Crystal record: Hf3ZrSe3STe4 (Cm)

Hf3ZrSe3STe4 was derived from Hf3ZrSe4Te4 (Cm; itself made from HfSe2 by substitution) by replacing 25% of the Se by S in an ordered pattern.

VASP relaxed the cell in PBE+D3(BJ), with PBE PAW potentials (S, Se, Zr_sv, Te, Hf_pv), a 450 eV cutoff, Gaussian smearing of 0.1 eV.

Computing times, on virtual CPUs of a shared server
Method | k-points | One run
PBE+D3(BJ) (VASP) | 8×5×8 | 3.8 min on 8 CPUs
One run is the wall time to compute the 12-atom cell from scratch, at fixed geometry with those k-points, plus any analysis of its bands, orbitals and charges, which differs between methods.

The density of states is a broadened average over interpolated bands, and can be 20% or more from the value at the Fermi level itself. The formation energy's elemental references include the S8 molecule.

Property | PBE+D3(BJ)
Formation energy (eV/atom) | −1.115
Volume per atom (Å³) | 26.37
Density of states within 0.4 eV of E_F (states/eV per atom) | 0.22

It has no band gap in PBE+D3(BJ), and the states at the Fermi level are mainly Hf d and Te p.

data_Hf3ZrSe3STe4
_symmetry_space_group_name_H-M 'Cm'
_symmetry_Int_Tables_number 8
_cell_length_a 26.354
_cell_length_b 3.778
_cell_length_c 6.551
_cell_angle_alpha 90
_cell_angle_beta 104
_cell_angle_gamma 90
loop_
_atom_site_label
_atom_site_fract_x
_atom_site_fract_y
_atom_site_fract_z
S1 0.561 0 0.2265
Se1 0.1873 0 0.527
Se2 0.0667 0 0.7196
Se3 0.3083 0 0.9801
Zr1 0.0097 0 0.0076
Te1 0.6755 0 0.018
Te2 0.435 0 0.7653
Te3 0.9332 0 0.2607
Te4 0.8202 0 0.4912
Hf1 0.5074 0 0.4964
Hf2 0.7475 0 0.7537
Hf3 0.2481 0 0.2538